Relaxed structures: Sn3GeO4

In Sn3GeO4, every O atom was replaced by S or Se. Each began in the structure of Sn3GeO4, and the atoms and the lattice relaxed within its symmetry.

Sn3GeS4 (Cm), unstable to distortion according to a learned potential, relaxed in rev-vdW-DF2 (VASP):
{"group": "Cm", "cell": {"a": 6.883, "b": 6.859, "c": 8.302, "beta": 92.06}, "sites": [["Ge", "2a", 0.2247, 0.5, 0.3822], ["S", "4b", 0.0152, 0.2539, 0.2611], ["S", "4b", 0.4993, 0.2481, 0.7487], ["Sn", "2a", 0.2359, 0, 0.5954], ["Sn", "2a", 0.2552, 0.5, 0.8963], ["Sn", "2a", 0.2552, 0, 0.1066]]}

Sn3GeSe4 (Cm), relaxed in rev-vdW-DF2 (VASP):
{"group": "Cm", "cell": {"a": 7.392, "b": 7.348, "c": 8.111, "beta": 99.87}, "sites": [["Ge", "2a", 0.2301, 0.5, 0.6181], ["Se", "4b", 0.0336, 0.2521, 0.2463], ["Se", "4b", 0.4493, 0.2517, 0.7399], ["Sn", "2a", 0.2347, 0, 0.908], ["Sn", "2a", 0.2579, 0.5, 0.0933], ["Sn", "2a", 0.3115, 0, 0.4082]]}
